Relaxed structures: Mo2CSi

In Mo2CSi, every Si atom was replaced by Al or Ge. Each began in the structure of Mo2CSi, and the atoms and the lattice relaxed within its symmetry.

Mo2CSi (P-6m2), relaxed in LDA (SIESTA):
{"group": "P-6m2", "cell": {"a": 2.944, "c": 6.464}, "sites": [["C", "1f", "2/3", "1/3", 0.5], ["Mo", "2g", 0, 0, 0.2865], ["Si", "1e", "2/3", "1/3", 0]]}

Mo2CAl (P-6m2), relaxed in PBE (Quantum ESPRESSO):
{"group": "P-6m2", "cell": {"a": 2.914, "c": 7.168}, "sites": [["Al", "1e", "2/3", "1/3", 0], ["C", "1f", "2/3", "1/3", 0.5], ["Mo", "2g", 0, 0, 0.3082]]}

Mo2CAl (P-6m2), relaxed in r2SCAN (our DFT code):
{"group": "P-6m2", "cell": {"a": 2.904, "c": 7.156}, "sites": [["Al", "1e", "2/3", "1/3", 0], ["C", "1f", "2/3", "1/3", 0.5], ["Mo", "2g", 0, 0, 0.3079]]}

Mo2CAl (P-6m2), relaxed in LDA (SIESTA):
{"group": "P-6m2", "cell": {"a": 2.877, "c": 7.089}, "sites": [["Al", "1e", "2/3", "1/3", 0], ["C", "1f", "2/3", "1/3", 0.5], ["Mo", "2g", 0, 0, 0.3076]]}

Mo2CGe (P-6m2), relaxed in PBE (Quantum ESPRESSO):
{"group": "P-6m2", "cell": {"a": 3.007, "c": 6.666}, "sites": [["C", "1f", "2/3", "1/3", 0.5], ["Ge", "1e", "2/3", "1/3", 0], ["Mo", "2g", 0, 0, 0.2935]]}

Mo2CGe (P-6m2), relaxed in r2SCAN (our DFT code):
{"group": "P-6m2", "cell": {"a": 3.004, "c": 6.613}, "sites": [["C", "1f", "2/3", "1/3", 0.5], ["Ge", "1e", "2/3", "1/3", 0], ["Mo", "2g", 0, 0, 0.2918]]}

Mo2CGe (P-6m2), relaxed in LDA (SIESTA):
{"group": "P-6m2", "cell": {"a": 2.968, "c": 6.584}, "sites": [["C", "1f", "2/3", "1/3", 0.5], ["Ge", "1e", "2/3", "1/3", 0], ["Mo", "2g", 0, 0, 0.293]]}

Mo2CAl (P-6m2), held on the lattice of Mo2CSi, relaxed in PBEsol (our DFT code):
{"group": "P-6m2", "cell": {"a": 2.954, "c": 6.498}, "sites": [["Al", "1e", "2/3", "1/3", 0], ["C", "1f", "2/3", "1/3", 0.5], ["Mo", "2g", 0, 0, 0.2999]]}

Mo2CAl (P-6m2), held on the lattice of Mo2CSi, relaxed in PBE (Quantum ESPRESSO):
{"group": "P-6m2", "cell": {"a": 2.982, "c": 6.531}, "sites": [["Al", "1e", "2/3", "1/3", 0], ["C", "1f", "2/3", "1/3", 0.5], ["Mo", "2g", 0, 0, 0.2999]]}

Mo2CAl (P-6m2), held on the lattice of Mo2CSi, relaxed in r2SCAN (our DFT code):
{"group": "P-6m2", "cell": {"a": 2.978, "c": 6.5}, "sites": [["Al", "1e", "2/3", "1/3", 0], ["C", "1f", "2/3", "1/3", 0.5], ["Mo", "2g", 0, 0, 0.2993]]}

Mo2CAl (P-6m2), held on the lattice of Mo2CSi, relaxed in LDA (SIESTA):
{"group": "P-6m2", "cell": {"a": 2.944, "c": 6.464}, "sites": [["Al", "1e", "2/3", "1/3", 0], ["C", "1f", "2/3", "1/3", 0.5], ["Mo", "2g", 0, 0, 0.2992]]}
